Computed properties of TaWCN (P4/mmm)

TaWCN was modelled from TaNbCN (P4/mmm; itself made from NbN by substitution) by replacing Nb by W.

The geometry is from PBEsol (Quantum ESPRESSO, 50 Ry cutoff) under symmetry constraints. Values from the machine-learned potential PET-OMat-S follow a separate relaxation.

Computing times, on virtual CPUs of a shared server
Method | k-points | One run
PBEsol (Quantum ESPRESSO) | 11×11×8 | 91 s on 1 CPU
rSCAN (VASP) | 11×11×8 | not given
PET-OMat-S | n/a | under 1 s on 1 CPU
One run is the wall time to compute the 4-atom cell from scratch, at fixed geometry with those k-points, plus any analysis of its bands, orbitals and charges, which differs between methods.

A machine-learned potential finds that this structure, once disturbed, distorts and gains at least 95 meV per atom. The density of states is a broadened average over interpolated bands, and can be 20% or more from the value at the Fermi level itself. The formation energy's elemental references include diamond-cubic C. The Fermi velocity is from interpolated bands, which at times puts it 10 to 20% too low.

Property | PBEsol | PET-OMat-S
Formation energy (eV/atom) | −0.361 | −0.238
Volume per atom (Å³) | 10.44 | 10.74
Bulk modulus (GPa) | n/a | 326
Density of states at E_F (states/eV per atom) | 0.51 | n/a
Mean Fermi velocity (10⁵ m/s) | 6.5 | n/a

It has no band gap in PBEsol.

At 0 K, PET-OMat-S finds it unstable, with imaginary vibration at the zone centre (down to 151i cm⁻¹).

The crystal is tetragonal (P4/mmm). Its primitive cell in extended XYZ format, in Å:
4
Lattice="3.1063 0 0 0 3.1063 0 0 0 4.3265" pbc="T T T"
C 0 0 0
N 1.553 1.553 2.163
W 0 0 2.163
Ta 1.553 1.553 0